Relaxed structures from a DFT study of O on Se's site in GeSe2 (I-42d)

They can include metastable forms and reference structures, such as a clean host or a free molecule. Learned potentials proposed many of the starting structures, and made any amorphous part.

A periodic cell (Ge16OSe31, charge -2), relaxed in r2SCAN+rVV10:
48
Lattice="-11.5864 0 0 0 -11.5864 0 -5.7932 -5.7932 9.6418" pbc="T T T"
Ge -11.554 -11.402 0.115
Ge -0.125 -5.951 0.062
Se -4.378 -10.125 1.098
Se -7.133 -7.223 1.054
Se -10.255 -4.345 1.079
Se -1.429 -1.419 1.132
O -10.775 -10.286 1.249
Se -4.329 -4.298 1.17
Se -7.228 -1.469 1.209
Se -1.378 -7.458 1.289
Ge -5.772 -8.672 2.345
Ge -11.632 -2.901 2.347
Ge -11.355 -9.038 2.536
Ge -5.83 -2.949 2.525
Se -4.255 -12.942 3.522
Se -13.391 -10.375 3.53
Se -9.673 -6.851 3.485
Se -7.485 -4.57 3.468
Se -10.161 -13.108 3.58
Se -7.261 -10.033 3.554
Se -4.36 -7.28 3.623
Se -13.037 -4.309 3.625
Ge -2.913 -14.408 4.783
Ge -2.949 -8.816 4.788
Ge -8.574 -8.425 4.754
Ge -8.736 -3.031 4.754
Se -7.261 -13.082 5.834
Se -10.042 -10.025 5.85
Se -13.094 -7.27 5.941
Se -4.351 -4.339 5.933
Se -13.074 -13.062 6.107
Se -4.41 -10.065 6.205
Se -10.134 -4.326 6.158
Se -7.128 -7.278 6.266
Ge -8.683 -11.577 7.044
Ge -14.493 -5.776 7.17
Ge -14.528 -11.587 7.273
Ge -8.625 -5.771 7.291
Se -10.141 -12.996 8.251
Se -13.083 -15.921 8.407
Se -7.251 -10.263 8.395
Se -13.033 -10.136 8.418
Se -10.139 -7.201 8.439
Se -7.275 -15.842 8.512
Se -15.93 -13.059 8.494
Se -15.901 -7.092 8.54
Ge -11.483 -11.534 9.553
Ge -11.65 -5.803 9.621

A periodic cell (Ge16OSe31, charge +1, net moment 1 μB), relaxed in HSE06:
48
Lattice="-11.5864 0 0 0 -11.5864 0 -5.7932 -5.7932 9.6418" pbc="T T T"
Ge -5.751 -5.796 0.012
Ge -0.046 -5.83 0.004
Ge -11.639 -11.387 0.156
Se -1.462 -7.377 1.123
O -10.922 -10.15 1.226
Se -4.331 -10.144 1.207
Se -7.176 -7.241 1.219
Se -10.232 -4.366 1.215
Se -4.324 -4.339 1.199
Se -7.178 -1.467 1.153
Se -1.458 -1.373 1.237
Ge -11.648 -8.909 2.291
Ge -5.748 -8.678 2.424
Ge -11.616 -2.85 2.409
Ge -5.756 -2.893 2.398
Se -10.098 -7.483 3.347
Se -10.098 -13.017 3.54
Se -4.355 -13.042 3.641
Se -7.14 -10.157 3.626
Se -4.268 -7.249 3.613
Se -13.021 -4.299 3.633
Se -7.223 -4.308 3.585
Se -13.071 -10.17 3.693
Ge -2.924 -14.484 4.834
Ge -8.685 -8.757 4.75
Ge -8.677 -2.876 4.772
Ge -14.467 -8.683 4.895
Se -7.288 -7.257 5.947
Se -10.108 -4.355 5.936
Se -7.263 -13.015 5.984
Se -10.123 -10.179 5.976
Se -4.35 -4.395 6.008
Se -13.084 -13.067 6.065
Se -4.322 -10.121 6.098
Se -13.065 -7.229 6.125
Ge -8.689 -11.592 7.22
Ge -8.681 -5.772 7.172
Ge -14.48 -11.581 7.278
Ge -14.473 -5.731 7.311
Se -7.211 -15.887 8.341
Se -12.986 -15.885 8.443
Se -10.128 -13.021 8.419
Se -12.989 -10.159 8.444
Se -7.246 -10.167 8.434
Se -10.085 -7.191 8.424
Se -15.91 -13.026 8.484
Se -15.884 -7.006 8.717
Ge -11.56 -17.351 9.622

A periodic cell (Ge16OSe31), relaxed in HSE06:
48
Lattice="-11.5864 0 0 0 -11.5864 0 -5.7932 -5.7932 9.6418" pbc="T T T"
Ge -11.584 -5.819 0.003
Ge -5.761 -5.802 0.015
Ge -11.64 -11.377 0.127
O -10.908 -10.143 1.202
Se -4.335 -10.141 1.214
Se -1.416 -7.32 1.158
Se -7.182 -7.244 1.229
Se -4.333 -4.351 1.212
Se -10.18 -4.347 1.205
Se -7.178 -1.448 1.18
Se -1.425 -1.38 1.228
Ge -11.632 -8.894 2.272
Ge -5.764 -8.707 2.427
Ge -11.588 -2.864 2.394
Ge -5.76 -2.887 2.397
Se -10.081 -7.482 3.35
Se -10.121 -13.037 3.582
Se -4.33 -13.046 3.615
Se -7.16 -10.18 3.63
Se -4.315 -7.273 3.627
Se -13.015 -4.305 3.604
Se -7.218 -4.309 3.593
Se -13.057 -10.173 3.661
Ge -8.673 -8.767 4.757
Ge -14.475 -2.891 4.812
Ge -8.678 -2.886 4.785
Ge -14.457 -8.679 4.853
Se -13.052 -13.054 6.045
Se -7.271 -13.03 6.014
Se -10.111 -10.148 6.017
Se -7.282 -7.264 5.956
Se -10.097 -4.374 5.953
Se -4.308 -4.338 6.027
Se -4.294 -10.12 6.075
Se -13.07 -7.231 6.11
Ge -8.689 -11.589 7.234
Ge -8.669 -5.798 7.188
Ge -14.462 -11.595 7.255
Ge -14.464 -5.718 7.294
Se -12.965 -15.888 8.433
Se -7.275 -15.889 8.384
Se -10.121 -13.023 8.439
Se -7.224 -10.177 8.435
Se -10.108 -7.201 8.423
Se -15.909 -13.027 8.457
Se -13.006 -10.174 8.452
Se -15.88 -7.001 8.693
Ge -11.556 -17.357 9.631

A periodic cell (Ge16OSe31, charge -1, net moment 1 μB), relaxed in HSE06:
48
Lattice="-11.5864 0 0 0 -11.5864 0 -5.7932 -5.7932 9.6418" pbc="T T T"
Ge -11.54 -5.797 0.029
Ge -5.779 -5.808 0
Ge -0.108 -11.406 0.165
Se -1.415 -7.326 1.117
Se -7.144 -1.455 1.125
O -10.959 -10.139 1.195
Se -4.323 -10.141 1.228
Se -7.18 -7.247 1.24
Se -10.19 -4.355 1.248
Se -4.336 -4.349 1.157
Se -1.452 -1.378 1.262
Ge -11.662 -8.897 2.26
Ge -5.743 -2.887 2.373
Ge -5.765 -8.714 2.451
Ge -11.6 -2.863 2.594
Se -10.113 -7.491 3.356
Se -9.871 -12.853 3.521
Se -7.239 -10.21 3.564
Se -4.296 -7.248 3.618
Se -13.274 -4.478 3.559
Se -7.2 -4.265 3.596
Se -4.353 -13.078 3.65
Se -13.073 -10.154 3.681
Ge -8.696 -8.78 4.745
Ge -8.619 -14.354 4.765
Ge -2.947 -3 4.813
Ge -14.471 -8.663 4.874
Se -7.287 -7.253 5.891
Se -10.074 -4.314 5.861
Se -13.071 -13.104 5.967
Se -7.202 -13.033 6.121
Se -10.102 -10.127 6.071
Se -4.308 -10.139 6.057
Se -4.38 -4.323 6.149
Se -13.096 -7.243 6.169
Ge -8.669 -5.759 7.112
Ge -14.467 -11.645 7.201
Ge -8.659 -11.577 7.258
Ge -14.499 -5.721 7.338
Se -10.112 -7.163 8.338
Se -12.974 -15.888 8.45
Se -7.271 -15.904 8.357
Se -15.919 -13.037 8.422
Se -10.13 -13.014 8.424
Se -13.034 -10.214 8.416
Se -7.228 -10.167 8.492
Se -15.882 -7 8.759
Ge -11.524 -17.345 9.609

A periodic cell (Ge16OSe31, charge -2), relaxed in HSE06:
48
Lattice="-11.5864 0 0 0 -11.5864 0 -5.7932 -5.7932 9.6418" pbc="T T T"
Ge -5.691 -5.663 0.012
Ge -0.075 -6.014 0.065
Ge -11.525 -11.156 0.178
Se -4.306 -10.209 1.067
Se -7.126 -7.208 1.126
Se -10.188 -4.424 1.076
Se -1.356 -1.279 1.118
Se -4.252 -4.377 1.375
Se -7.19 -1.435 1.369
O -10.821 -10.115 1.461
Se -1.48 -7.268 1.485
Ge -5.74 -8.755 2.293
Ge -11.556 -2.854 2.264
Ge -11.614 -8.867 2.463
Ge -5.716 -2.894 2.485
Se -10.081 -13.102 3.523
Se -7.217 -10.153 3.468
Se -10.083 -7.423 3.516
Se -12.988 -4.218 3.54
Se -4.336 -7.368 3.592
Se -4.32 -13.024 3.711
Se -7.173 -4.327 3.667
Se -13.037 -10.195 3.803
Ge -8.545 -8.694 4.808
Ge -8.726 -2.969 4.829
Ge -14.368 -14.396 4.87
Ge -2.966 -8.765 4.931
Se -7.289 -13.028 5.929
Se -10.023 -10.166 5.931
Se -4.218 -4.357 5.939
Se -10.052 -4.435 6.043
Se -13.119 -7.252 6.054
Se -7.252 -7.268 6.115
Se -13.058 -13.006 6.194
Se -4.321 -10.148 6.226
Ge -8.667 -11.603 7.21
Ge -14.43 -5.712 7.29
Ge -14.506 -11.611 7.619
Ge -8.612 -5.783 7.577
Se -6.802 -15.503 8.347
Se -10.405 -7.455 8.301
Se -16.238 -13.353 8.436
Se -12.742 -9.966 8.36
Se -12.928 -15.947 8.478
Se -10.079 -12.973 8.491
Se -7.212 -10.277 8.498
Se -15.818 -6.891 8.784
Ge -11.575 -5.943 9.617

A periodic cell (Ge16OSe31, charge +1, net moment 1 μB), relaxed in DD-RSH-CAM:
48
Lattice="-11.5864 0 0 0 -11.5864 0 -5.7932 -5.7932 9.6418" pbc="T T T"
Ge -5.749 -5.791 0.012
Ge -0.047 -5.829 0.008
Ge -11.633 -11.381 0.171
Se -1.457 -7.399 1.11
O -10.949 -10.153 1.232
Se -4.325 -10.143 1.209
Se -7.174 -7.234 1.218
Se -10.229 -4.375 1.224
Se -4.322 -4.337 1.202
Se -7.179 -1.461 1.158
Se -1.458 -1.362 1.241
Ge -11.646 -8.925 2.289
Ge -5.747 -8.673 2.416
Ge -11.621 -2.855 2.4
Ge -5.762 -2.896 2.393
Se -10.102 -7.487 3.335
Se -10.102 -13.037 3.541
Se -4.36 -13.049 3.634
Se -7.131 -10.145 3.631
Se -4.258 -7.253 3.604
Se -13.028 -4.291 3.632
Se -7.228 -4.308 3.581
Se -13.075 -10.181 3.689
Ge -8.687 -8.752 4.745
Ge -2.929 -14.479 4.835
Ge -8.671 -2.877 4.776
Ge -14.456 -8.682 4.89
Se -7.29 -7.255 5.946
Se -10.104 -4.349 5.944
Se -7.26 -13.015 5.989
Se -10.118 -10.175 5.97
Se -4.345 -4.406 6.006
Se -13.086 -13.073 6.071
Se -4.316 -10.107 6.095
Se -13.071 -7.223 6.131
Ge -8.694 -11.595 7.214
Ge -8.676 -5.767 7.172
Ge -14.482 -11.579 7.27
Ge -14.474 -5.733 7.326
Se -7.191 -15.884 8.335
Se -12.986 -15.882 8.447
Se -10.132 -13.018 8.42
Se -12.993 -10.167 8.441
Se -7.248 -10.181 8.431
Se -10.081 -7.173 8.431
Se -15.914 -13.018 8.478
Se -15.892 -7.008 8.726
Ge -11.563 -17.344 9.63

A periodic cell (Ge16OSe31), relaxed in DD-RSH-CAM:
48
Lattice="-11.5864 0 0 0 -11.5864 0 -5.7932 -5.7932 9.6418" pbc="T T T"
Ge -5.755 -5.803 0.019
Ge -0.003 -5.825 0.006
Ge -11.642 -11.365 0.136
O -10.949 -10.141 1.203
Se -4.333 -10.138 1.209
Se -7.174 -7.25 1.226
Se -1.418 -7.328 1.158
Se -10.191 -4.347 1.202
Se -4.33 -4.347 1.206
Se -7.169 -1.452 1.176
Se -1.425 -1.373 1.224
Ge -11.636 -8.909 2.263
Ge -5.756 -8.706 2.426
Ge -11.592 -2.861 2.389
Ge -5.753 -2.886 2.395
Se -10.086 -7.501 3.347
Se -10.12 -13.043 3.581
Se -4.332 -13.048 3.623
Se -7.161 -10.171 3.624
Se -4.31 -7.276 3.63
Se -13.013 -4.294 3.608
Se -7.215 -4.298 3.589
Se -13.059 -10.164 3.668
Ge -14.475 -14.477 4.818
Ge -8.674 -8.769 4.758
Ge -8.677 -2.886 4.784
Ge -14.459 -8.679 4.863
Se -7.284 -7.262 5.947
Se -10.094 -4.379 5.942
Se -13.055 -13.051 6.046
Se -7.268 -13.029 6.006
Se -10.109 -10.157 6.012
Se -4.305 -4.339 6.027
Se -4.292 -10.121 6.084
Se -13.074 -7.226 6.109
Ge -8.686 -11.592 7.228
Ge -8.669 -5.799 7.181
Ge -14.461 -11.595 7.261
Ge -14.463 -5.715 7.296
Se -12.965 -15.892 8.441
Se -7.277 -15.897 8.381
Se -10.121 -13.017 8.435
Se -7.224 -10.186 8.434
Se -10.104 -7.195 8.424
Se -15.905 -13.022 8.464
Se -13.004 -10.181 8.462
Se -15.879 -6.982 8.702
Ge -11.551 -17.357 9.632

A periodic cell (Ge16OSe31, charge -1, net moment 1 μB), relaxed in DD-RSH-CAM:
48
Lattice="-11.5864 0 0 0 -11.5864 0 -5.7932 -5.7932 9.6418" pbc="T T T"
Ge -11.537 -5.791 0.029
Ge -5.781 -5.807 0.006
Ge -0.111 -11.402 0.171
Se -1.403 -7.327 1.111
Se -7.139 -1.459 1.117
O -10.994 -10.142 1.196
Se -4.323 -10.138 1.224
Se -7.181 -7.248 1.239
Se -4.335 -4.345 1.153
Se -10.196 -4.35 1.257
Se -1.446 -1.383 1.266
Ge -11.663 -8.906 2.257
Ge -5.745 -2.889 2.37
Ge -5.763 -8.713 2.452
Ge -11.603 -2.864 2.597
Se -10.112 -7.505 3.351
Se -9.876 -12.861 3.515
Se -7.239 -10.208 3.567
Se -4.289 -7.244 3.614
Se -13.274 -4.474 3.551
Se -7.197 -4.264 3.601
Se -4.356 -13.086 3.652
Se -13.073 -10.151 3.685
Ge -8.696 -8.786 4.746
Ge -8.617 -14.351 4.761
Ge -2.946 -3.001 4.811
Ge -14.47 -8.657 4.871
Se -7.295 -7.248 5.885
Se -10.061 -4.314 5.86
Se -13.079 -13.102 5.966
Se -4.302 -10.141 6.049
Se -7.205 -13.033 6.122
Se -10.104 -10.132 6.068
Se -4.376 -4.322 6.148
Se -13.096 -7.24 6.168
Ge -8.668 -5.761 7.117
Ge -14.47 -11.645 7.204
Ge -8.659 -11.575 7.256
Ge -14.496 -5.719 7.336
Se -10.108 -7.163 8.343
Se -12.971 -15.891 8.449
Se -7.274 -15.904 8.363
Se -15.917 -13.038 8.43
Se -10.13 -13.003 8.426
Se -13.033 -10.22 8.416
Se -7.233 -10.171 8.498
Se -15.88 -6.986 8.764
Ge -11.521 -17.344 9.61

A periodic cell (Ge16OSe31, charge -2), relaxed in DD-RSH-CAM:
48
Lattice="-11.5864 0 0 0 -11.5864 0 -5.7932 -5.7932 9.6418" pbc="T T T"
Ge -5.691 -5.677 0.014
Ge -0.082 -6.013 0.054
Ge -11.515 -11.135 0.189
Se -4.313 -10.22 1.063
Se -7.127 -7.21 1.133
Se -10.21 -4.427 1.082
Se -1.346 -1.266 1.119
Se -4.269 -4.368 1.372
Se -7.188 -1.435 1.372
O -10.854 -10.109 1.466
Se -1.465 -7.263 1.495
Ge -5.735 -8.758 2.289
Ge -11.557 -2.843 2.271
Ge -11.612 -8.877 2.462
Ge -5.724 -2.891 2.496
Se -10.069 -13.103 3.526
Se -7.206 -10.148 3.472
Se -10.078 -7.433 3.508
Se -12.99 -4.218 3.531
Se -4.334 -7.373 3.588
Se -4.315 -13.021 3.705
Se -7.17 -4.338 3.672
Se -13.04 -10.196 3.804
Ge -8.547 -8.698 4.81
Ge -8.721 -2.977 4.831
Ge -14.37 -14.4 4.859
Ge -2.962 -8.761 4.929
Se -7.291 -13.027 5.931
Se -10.018 -10.173 5.94
Se -4.211 -4.36 5.934
Se -10.047 -4.439 6.041
Se -13.124 -7.252 6.063
Se -7.265 -7.273 6.117
Se -13.067 -13.005 6.186
Se -4.322 -10.143 6.22
Ge -8.665 -11.608 7.217
Ge -14.429 -5.706 7.296
Ge -14.51 -11.609 7.594
Ge -8.61 -5.782 7.592
Se -6.771 -15.491 8.349
Se -10.412 -7.457 8.296
Se -16.216 -13.337 8.432
Se -12.765 -9.994 8.37
Se -12.917 -15.939 8.469
Se -10.088 -12.983 8.482
Se -7.208 -10.266 8.487
Se -15.816 -6.878 8.794
Ge -11.581 -5.951 9.608

A periodic cell (Ge16OSe31, charge -1, net moment 1 μB), relaxed in HSE06:
48
Lattice="-11.5864 0 0 0 -11.5864 0 -5.7932 -5.7932 9.6418" pbc="T T T"
Ge -5.747 -5.801 0.044
Ge -11.666 -11.376 0.145
Se -1.454 -7.333 1.141
O -10.966 -10.137 1.214
Se -4.329 -10.131 1.202
Se -10.174 -4.323 1.177
Se -7.174 -1.459 1.179
Se -7.16 -7.242 1.278
Se -4.333 -4.346 1.259
Se -1.422 -1.376 1.269
Ge -11.709 -8.876 2.252
Ge -11.538 -2.884 2.376
Ge -5.772 -2.892 2.426
Ge -5.743 -8.714 2.454
Se -10.104 -7.484 3.291
Se -4.336 -13.054 3.635
Se -10.138 -13.012 3.621
Se -7.174 -10.178 3.621
Se -13.015 -4.311 3.559
Se -7.239 -4.277 3.648
Se -13.059 -10.188 3.71
Se -4.319 -7.311 3.708
Ge -8.717 -8.758 4.714
Ge -8.68 -14.416 4.831
Ge -14.441 -2.902 4.798
Ge -14.47 -8.737 4.926
Se -12.98 -13.048 5.947
Se -10.184 -10.152 5.905
Se -7.32 -7.246 5.905
Se -4.29 -4.354 5.997
Se -10.105 -4.34 5.976
Se -7.288 -12.973 6.08
Se -4.278 -10.187 6.176
Se -13.084 -7.255 6.158
Ge -8.742 -11.477 7.234
Ge -8.685 -5.799 7.176
Ge -14.404 -11.711 7.284
Ge -14.473 -5.716 7.308
Se -7.288 -15.902 8.375
Se -10.146 -12.986 8.403
Se -10.121 -7.202 8.418
Se -12.979 -15.887 8.463
Se -15.66 -13.205 8.511
Se -12.984 -10.212 8.452
Se -7.474 -9.992 8.464
Se -15.899 -6.991 8.7
Ge -5.803 -11.611 9.469
Ge -11.555 -17.358 9.638

A periodic cell (Ge16OSe31, charge -1, net moment 1 μB), relaxed in DD-RSH-CAM:
48
Lattice="-11.5864 0 0 0 -11.5864 0 -5.7932 -5.7932 9.6418" pbc="T T T"
Ge -5.748 -5.802 0.045
Ge -11.669 -11.368 0.15
Se -1.443 -7.332 1.133
O -11 -10.138 1.216
Se -4.332 -10.13 1.201
Se -10.183 -4.327 1.171
Se -7.171 -1.461 1.175
Se -7.157 -7.247 1.276
Se -4.337 -4.346 1.258
Se -1.418 -1.377 1.264
Ge -11.71 -8.883 2.245
Ge -11.538 -2.883 2.374
Ge -5.773 -2.892 2.425
Ge -5.74 -8.713 2.456
Se -10.104 -7.495 3.284
Se -4.337 -13.06 3.637
Se -10.14 -13.015 3.622
Se -7.168 -10.175 3.626
Se -13.015 -4.305 3.56
Se -13.057 -10.183 3.713
Se -4.318 -7.31 3.709
Se -7.237 -4.272 3.651
Ge -8.718 -8.762 4.713
Ge -8.681 -14.415 4.831
Ge -14.44 -2.901 4.801
Ge -14.471 -8.736 4.926
Se -12.979 -13.045 5.943
Se -10.184 -10.156 5.901
Se -7.326 -7.246 5.9
Se -4.288 -4.355 5.996
Se -10.098 -4.342 5.976
Se -7.292 -12.971 6.078
Se -4.272 -10.189 6.175
Se -13.089 -7.255 6.158
Ge -8.743 -11.476 7.235
Ge -8.683 -5.8 7.178
Ge -14.401 -11.713 7.284
Ge -14.471 -5.712 7.308
Se -7.288 -15.902 8.375
Se -10.145 -12.981 8.407
Se -10.121 -7.198 8.42
Se -12.971 -15.891 8.463
Se -15.647 -13.207 8.519
Se -12.984 -10.215 8.453
Se -7.485 -9.991 8.472
Se -15.895 -6.975 8.71
Ge -5.802 -11.612 9.456
Ge -11.553 -17.359 9.64
